Relaxed structures: TiMoNi4Si9

One point defect at a time was put into TiMoNi4Si9: Ni vacancy (site 4 of 4); Ni interstitial. The perfect cell has 45 atoms. Its lattice was held, and the atoms relaxed.

TiMoNi4Si9 (Cm), relaxed in r2SCAN:
{"group": "Cm", "cell": {"a": 6.545, "b": 3.779, "c": 17.038, "beta": 97.36}, "sites": [["Mo", "2a", 0.0537, 0, 0.1607], ["Ni", "2a", 0.0921, 0.5, 0.7766], ["Ni", "2a", 0.1975, 0, 0.5928], ["Ni", "2a", 0.3031, 0.5, 0.4093], ["Ni", "2a", 0.4096, 0, 0.2285], ["Si", "2a", 0.0471, 0.5, 0.6416], ["Si", "2a", 0.1377, 0.5, 0.9128], ["Si", "2a", 0.1517, 0, 0.455], ["Si", "2a", 0.2437, 0, 0.7313], ["Si", "2a", 0.2559, 0.5, 0.2674], ["Si", "2a", 0.3486, 0.5, 0.5462], ["Si", "2a", 0.3614, 0, 0.0839], ["Si", "2a", 0.4451, 0.5, 0.8356], ["Si", "2a", 0.4541, 0, 0.3621], ["Ti", "2a", 0.4988, 0.5, 0.9962]]}

TiMoNi4Si9 (Cm), relaxed in PBEsol:
{"group": "Cm", "cell": {"a": 6.539, "b": 3.775, "c": 16.978, "beta": 97.38}, "sites": [["Mo", "2a", 0.0534, 0, 0.16], ["Ni", "2a", 0.0925, 0.5, 0.7777], ["Ni", "2a", 0.1976, 0, 0.593], ["Ni", "2a", 0.3028, 0.5, 0.4085], ["Ni", "2a", 0.4092, 0, 0.2272], ["Si", "2a", 0.0473, 0.5, 0.642], ["Si", "2a", 0.1383, 0.5, 0.9149], ["Si", "2a", 0.1515, 0, 0.4546], ["Si", "2a", 0.2441, 0, 0.7325], ["Si", "2a", 0.2553, 0.5, 0.2656], ["Si", "2a", 0.3487, 0.5, 0.5463], ["Si", "2a", 0.3609, 0, 0.0826], ["Si", "2a", 0.4455, 0.5, 0.8366], ["Si", "2a", 0.4538, 0, 0.3613], ["Ti", "2a", 0.499, 0.5, 0.997]]}

A neutral Ni vacancy (site 4 of 4) in TiMoNi4Si9 (Cm), 45-atom cell, relaxed in r2SCAN:
44
Lattice="-5.6683 3.2726 0 5.6683 3.2726 0 -1.8894 -1.0909 -16.8977" pbc="T T T"
Si -1.86 1.108 -15.499
Si -3.779 4.329 -15.496
Si -0.03 4.38 -15.496
Mo -3.776 2.173 -14.202
Mo 0.003 2.183 -14.202
Mo 3.773 2.188 -14.202
Ni 1.889 1.091 -13.053
Ni 0 4.363 -13.053
Ni -1.89 1.091 -13.042
Si -5.666 3.271 -12.384
Si -1.89 3.275 -12.384
Si 1.887 3.271 -12.381
Si -1.889 1.091 -10.776
Si 1.89 1.091 -10.784
Si 0 4.363 -10.784
Ni -5.663 3.269 -9.983
Ni -1.889 3.279 -9.983
Ni 1.884 3.27 -9.983
Si -3.772 2.178 -9.198
Si -0.007 2.178 -9.198
Si 3.779 2.19 -9.198
Si -5.666 3.272 -7.656
Si -1.889 3.275 -7.656
Si 1.888 3.272 -7.656
Ni -3.761 2.172 -6.873
Ni -0.017 2.172 -6.874
Ni 3.779 2.202 -6.873
Si 1.89 1.091 -6.065
Si 0 4.363 -6.065
Si -1.889 1.091 -5.842
Si -3.694 2.132 -4.514
Si -0.086 2.132 -4.515
Si 3.779 2.28 -4.514
Ni 1.889 1.091 -3.764
Ni 0 4.363 -3.764
Si -5.653 3.264 -2.776
Si -1.89 3.29 -2.776
Si 1.875 3.264 -2.776
Si -1.889 1.091 -1.763
Si 1.888 1.091 -1.431
Si 0 4.362 -1.431
Ti -0.079 0.044 -0.078
Ti -1.891 3.182 -0.078
Ti 1.969 3.319 -0.077

A neutral Ni vacancy (site 4 of 4) in TiMoNi4Si9 (Cm), 45-atom cell, relaxed in PBEsol:
44
Lattice="-5.663 3.2695 0 5.663 3.2695 0 -1.8877 -1.0898 -16.8376" pbc="T T T"
Si -1.836 1.12 -15.471
Si -3.776 4.299 -15.47
Si -0.053 4.389 -15.47
Mo -3.774 2.158 -14.168
Mo 0.015 2.189 -14.168
Mo 3.758 2.191 -14.168
Ni -1.883 1.092 -13.022
Ni -3.776 4.354 -13.028
Ni -0.005 4.362 -13.028
Si -5.662 3.268 -12.371
Si -1.888 3.271 -12.371
Si 1.886 3.268 -12.37
Si -1.885 1.091 -10.753
Si -3.775 4.358 -10.757
Si -0.001 4.361 -10.757
Ni -5.658 3.267 -9.955
Ni -1.887 3.275 -9.955
Ni 1.884 3.267 -9.961
Si -3.769 2.176 -9.167
Si -0.005 2.177 -9.168
Si 3.775 2.187 -9.167
Si -5.659 3.267 -7.621
Si -1.887 3.274 -7.621
Si 1.885 3.268 -7.624
Ni -3.756 2.169 -6.837
Ni -0.017 2.17 -6.839
Ni 3.775 2.202 -6.837
Si 1.888 1.09 -6.027
Si 0 4.36 -6.027
Si -1.887 1.09 -5.83
Si -3.673 2.12 -4.463
Si -0.102 2.121 -4.464
Si 3.775 2.298 -4.463
Ni 1.887 1.089 -3.728
Ni -0.001 4.359 -3.728
Si -5.64 3.255 -2.752
Si -1.888 3.297 -2.752
Si 1.864 3.256 -2.752
Si -1.887 1.09 -1.752
Si 1.887 1.09 -1.379
Si 0 4.359 -1.379
Ti -0.114 0.065 -0.076
Ti -1.888 3.139 -0.076
Ti 2.001 3.335 -0.076

A neutral Ni interstitial in TiMoNi4Si9 (Cm), 45-atom cell, relaxed in r2SCAN:
46
Lattice="-5.6683 3.2726 0 5.6683 3.2726 0 -1.8894 -1.0909 -16.8977" pbc="T T T"
Si -1.931 1.114 -15.418
Si 1.848 1.114 -15.418
Si -0.042 4.387 -15.432
Mo -3.827 2.201 -14.136
Mo -0.042 2.212 -14.136
Mo 3.743 2.202 -14.136
Ni -1.931 1.114 -12.998
Ni 1.848 1.115 -12.998
Ni -0.043 4.386 -12.983
Si -0.041 0.025 -12.345
Si -1.934 3.294 -12.344
Si 1.849 3.296 -12.345
Si -1.93 1.114 -10.75
Si 1.848 1.115 -10.75
Si -0.041 4.387 -10.743
Ni -0.04 0.024 -9.956
Ni -1.931 3.296 -9.956
Ni 1.849 3.297 -9.956
Si -3.82 2.205 -9.195
Si -0.041 2.206 -9.197
Si 3.738 2.205 -9.197
Si -0.04 0.023 -7.654
Si -1.931 3.296 -7.654
Si 1.849 3.298 -7.654
Ni -3.819 2.206 -6.871
Ni -0.041 2.206 -6.881
Ni 3.738 2.206 -6.881
Si -1.928 1.114 -6.065
Si 1.849 1.117 -6.065
Si -0.042 4.387 -6.065
Si -3.819 2.206 -4.54
Si -0.041 2.206 -4.547
Si 3.738 2.206 -4.547
Ni -1.93 1.115 -3.789
Ni 1.849 1.115 -3.789
Ni -0.041 4.387 -3.789
Si -0.036 0.021 -2.819
Si -1.935 3.294 -2.819
Si 1.849 3.302 -2.819
Si -1.937 1.118 -1.48
Si 1.848 1.107 -1.48
Si -0.036 4.39 -1.48
Ni -3.82 2.205 -0.749
Ti -0.152 0.087 -0.024
Ti 1.848 3.169 -0.024
Ti -1.82 3.36 -0.025

A neutral Ni interstitial in TiMoNi4Si9 (Cm), 45-atom cell, relaxed in PBEsol:
46
Lattice="-5.663 3.2695 0 5.663 3.2695 0 -1.8877 -1.0898 -16.8376" pbc="T T T"
Si -1.929 1.113 -15.382
Si 1.846 1.114 -15.382
Si -0.041 4.383 -15.395
Mo -3.823 2.2 -14.099
Mo -0.041 2.21 -14.098
Mo 3.74 2.2 -14.098
Ni -1.929 1.113 -12.974
Ni 1.846 1.114 -12.974
Ni -0.043 4.382 -12.959
Si -0.041 0.025 -12.331
Si -1.932 3.291 -12.331
Si 1.848 3.293 -12.331
Si -1.928 1.113 -10.724
Si 1.847 1.114 -10.724
Si -0.041 4.383 -10.717
Ni -0.04 0.024 -9.935
Ni -1.929 3.293 -9.934
Ni 1.847 3.294 -9.935
Si -3.816 2.203 -9.167
Si -0.041 2.204 -9.169
Si 3.735 2.203 -9.169
Si -0.04 0.023 -7.627
Si -1.929 3.293 -7.627
Si 1.847 3.295 -7.627
Ni -0.041 2.204 -6.852
Ni 3.735 2.204 -6.852
Ni -3.816 2.204 -6.839
Si -1.926 1.112 -6.034
Si 1.847 1.117 -6.034
Si -0.043 4.382 -6.034
Si -3.816 2.203 -4.502
Si -0.041 2.204 -4.513
Si 3.734 2.203 -4.513
Ni -1.926 1.112 -3.755
Ni 1.847 1.117 -3.755
Ni -0.043 4.382 -3.755
Si -0.029 0.017 -2.789
Si -1.94 3.287 -2.789
Si 1.847 3.307 -2.789
Si -1.92 1.109 -1.438
Si 1.847 1.123 -1.438
Si -0.05 4.378 -1.438
Ni -3.816 2.203 -0.785
Ti -0.146 0.084 -0.008
Ti 1.846 3.172 -0.008
Ti -1.824 3.354 -0.008
